Crystal record: KSbSTe (Pmm2)

This crystal was derived from NaBiSTe (Pmm2; itself made from NaBiS2 by substitution) by replacing Bi by Sb, then replacing Na by K.

Method
The DFT code relaxed the cell in rVV10, with the DFT code's soft PAW datasets, plane waves to 420 eV, Gaussian smearing of 0.1 eV.

Computing times, on virtual CPUs of a shared Intel Xeon (Granite Rapids) server
Method | k-points | One run
rVV10 | 7×6×3 | 4.2 min on 1 CPU
One run is the wall time to compute the 12-atom cell from scratch, at fixed geometry with those k-points, plus any analysis of its bands, orbitals and charges, which differs between methods.

A machine-learned potential finds that this structure, once disturbed, distorts and gains at least 183 meV per atom. The density of states is a broadened average over interpolated bands, and can be 20% or more from the value at the Fermi level itself. The formation energy's elemental references include the S8 molecule. The geometry comes from the rVV10 functional, which tends to make lattice constants too large, by up to about 3%.

Properties
Formation energy (eV/atom): rVV10 gives −0.477
Volume per atom (Å³): rVV10 gives 31.71
Density of states within 0.4 eV of E_F (states/eV per atom): rVV10 gives 0.37

It has no band gap in rVV10, and the states at the Fermi level are mainly Sb p, Te p and S p. With 10×7×4 k-points in place of 7×6×3, rVV10 gives a density of states within 0.4 eV of E_F of 0.33 states/eV per atom.

Structure
Orthorhombic, Pmm2 (No. 25), with a = 4.311 Å, b = 6.140 Å, c = 14.378 Å
K 1a (0, 0, 0.0322), 1a (0, 0, 0.6442), 1a (0, 0, 0.3334)
S 1b (0, 1/2, 0.6838), 1c (1/2, 0, 0.4956), 1c (1/2, 0, 0.1768)
Te 1b (0, 1/2, 0.0064), 1c (1/2, 0, 0.8376), 1b (0, 1/2, 0.3594)
Sb 1d (1/2, 1/2, 0.7902), 1d (1/2, 1/2, 0.4941), 1d (1/2, 1/2, 0.1462)